TiWAl2Co2 (Pm)

TiWAl2Co2 was modelled from TiWCo4 (F-43m; itself made from TiCo2 by substitution) by making a 1 + 1 superlattice of Co and Al (001) planes, then rearranging the Al and Co atoms into a pattern of space group Pm.

PBE: plane-wave DFT (VASP), gave the structure
PET-OMat-S: machine-learned potential, relaxed for itself

Computing times, on virtual CPUs of a shared server
Method | k-points | One run
PBE (VASP) | 7×7×5 | 2.2 min on 6 CPUs
r2SCAN+rVV10 (VASP) | 7×7×5 | 7.5 min on 8 CPUs
PET-OMat-S | n/a | under 1 s on 1 CPU
One run is the wall time to compute the 12-atom cell from scratch, at fixed geometry with those k-points, plus any analysis of its bands, orbitals and charges, which differs between methods.

The density of states is a broadened average over interpolated bands, and can be 20% or more from the value at the Fermi level itself. The properties listed below are for a state with no moment on Co.

The crystal is monoclinic (Pm). Its primitive cell in POSCAR format:
TiWAl2Co2
1.0
0 -4.9274 0
-4.7846 0 -0.0094
-0.0123 0 -6.8365
Ti Al Co W
2 4 4 2
Direct
0 0.5002 0.766
0.5 0.9925 0.2501
0.5 0.268 0.8895
0.2508 0.9789 0.6309
0.7492 0.9789 0.6309
0 0.2558 0.3643
0 0.7552 0.3769
0.7482 0.517 0.1328
0.2518 0.517 0.1328
0.5 0.7659 0.891
0 0.9741 0.008
0.5 0.4966 0.487

Property | Method and value
Formation energy (eV/atom) | PBE gives −0.289, PET-OMat-S gives −0.290
Volume per atom (Å³) | PBE gives 13.43, PET-OMat-S gives 13.42
Bulk modulus (GPa) | PET-OMat-S gives 167
Density of states within 0.4 eV of E_F (states/eV per atom) | PBE gives 1.07

It has no band gap in PBE. The force field EAM disagrees on the volume per atom, giving 14.63 Å³.

At 0 K, PET-OMat-S finds no imaginary vibration in a supercell of 48 atoms. In PBE another ordering, of space group C2221, lies 36 meV/atom lower.